Relaxed structures: Ni2BC

The C and B atoms of Ni2BC were arranged in different patterns on the sites that they share. All patterns used one cell of 16 atoms with 8 of these sites, and the atoms and the lattice relaxed.

Ni2BC (Pm), relaxed in r2SCAN:
{"group": "Pm", "cell": {"a": 3.283, "b": 2.756, "c": 3.889, "beta": 114.94}, "sites": [["B", "1a", 0.5503, 0, 0.1009], ["C", "1b", 0.4412, 0.5, 0.8822], ["Ni", "1a", 0.8459, 0, 0.692], ["Ni", "1b", 0.1626, 0.5, 0.3249]]}

Ni2BC (Pm), relaxed in PBEsol:
{"group": "Pm", "cell": {"a": 3.244, "b": 2.762, "c": 3.868, "beta": 114.77}, "sites": [["B", "1a", 0.551, 0, 0.1022], ["C", "1b", 0.441, 0.5, 0.8817], ["Ni", "1a", 0.8471, 0, 0.6944], ["Ni", "1b", 0.1609, 0.5, 0.3216]]}

Ni2BC (P-1), relaxed in r2SCAN:
{"group": "P-1", "cell": {"a": 3.833, "b": 3.894, "c": 5.082, "alpha": 74.51, "beta": 71.07, "gamma": 72.54}, "sites": [["B", "2i", 0.1504, 0.1281, 0.8467], ["C", "2i", 0.0699, 0.5251, 0.3457], ["Ni", "2i", 0.2576, 0.024, 0.2408], ["Ni", "2i", 0.3607, 0.5913, 0.7608]]}

Ni2BC (P-1), relaxed in PBEsol:
{"group": "P-1", "cell": {"a": 3.813, "b": 3.892, "c": 5.022, "alpha": 75.01, "beta": 70.7, "gamma": 72.62}, "sites": [["B", "2i", 0.1458, 0.133, 0.8503], ["C", "2i", 0.0734, 0.523, 0.3439], ["Ni", "2i", 0.2592, 0.0169, 0.2472], ["Ni", "2i", 0.3541, 0.5941, 0.769]]}

Ni2BC (Cc), relaxed in PBEsol:
{"group": "Cc", "cell": {"a": 7.698, "b": 5.584, "c": 6.515, "beta": 114.88}, "sites": [["B", "4a", 0.066, 0.4698, 0.7191], ["B", "4a", 0.1831, 0.2552, 0.2828], ["C", "4a", 0.0673, 0.0105, 0.2215], ["C", "4a", 0.1689, 0.2181, 0.7735], ["Ni", "4a", 0.2688, 0.0088, 0.0702], ["Ni", "4a", 0.2864, 0.4933, 0.0812], ["Ni", "4a", 0.457, 0.2276, 0.8991], ["Ni", "4a", 0.4705, 0.2405, 0.4365]]}

Ni2BC (P21/m), relaxed in r2SCAN:
{"group": "P2_1/m", "cell": {"a": 4.123, "b": 2.614, "c": 6.033, "beta": 98.28}, "sites": [["B", "2e", 0.374, 0.25, 0.5407], ["C", "2e", 0.0842, 0.75, 0.9819], ["Ni", "2e", 0.0928, 0.75, 0.3402], ["Ni", "2e", 0.4355, 0.75, 0.8079]]}

Ni2BC (P21/m), relaxed in PBEsol:
{"group": "P2_1/m", "cell": {"a": 4.09, "b": 2.606, "c": 6.022, "beta": 98.53}, "sites": [["B", "2e", 0.3736, 0.25, 0.5418], ["C", "2e", 0.0865, 0.75, 0.9841], ["Ni", "2e", 0.0893, 0.75, 0.3384], ["Ni", "2e", 0.4412, 0.75, 0.8098]]}
